Relaxed structures: PbSnSTe

Superlattices of PbSnSTe and PbSnSSe were built with (001) interfaces. Each has n planes of Te and then n of Se, and n was varied. Indices refer to the conventional cell of the ordered crystal (Pmm2). Each stands free: its atoms and lattice relaxed, so the two kinds of layer share one in-plane lattice. The two pure crystals are given unstrained, in the same structure.

PbSnSTe (Pmm2), unstable to distortion according to a learned potential, relaxed in PBE (VASP):
{"group": "Pmm2", "cell": {"a": 4.363, "b": 6.232, "c": 4.7}, "sites": [["Pb", "1a", 0, 0, 0.2459], ["S", "1b", 0, 0.5, 0.1878], ["Sn", "1d", 0.5, 0.5, 0.8323], ["Te", "1c", 0.5, 0, 0.734]]}

Pb2Sn2S2TeSe (Pmm2), 2 + 2 superlattice, relaxed in PBE (VASP):
{"group": "Pmm2", "cell": {"a": 4.282, "b": 6.154, "c": 18.248}, "sites": [["Pb", "1a", 0, 0, 0.0746], ["Pb", "1a", 0, 0, 0.3128], ["Pb", "1a", 0, 0, 0.5498], ["Pb", "1a", 0, 0, 0.8122], ["S", "1b", 0, 0.5, 0.0552], ["S", "1b", 0, 0.5, 0.2962], ["S", "1b", 0, 0.5, 0.5399], ["S", "1b", 0, 0.5, 0.8025], ["Se", "1c", 0.5, 0, 0.1902], ["Se", "1c", 0.5, 0, 0.4297], ["Sn", "1d", 0.5, 0.5, 0.2023], ["Sn", "1d", 0.5, 0.5, 0.4462], ["Sn", "1d", 0.5, 0.5, 0.7086], ["Sn", "1d", 0.5, 0.5, 0.9611], ["Te", "1c", 0.5, 0, 0.6789], ["Te", "1c", 0.5, 0, 0.9398]]}
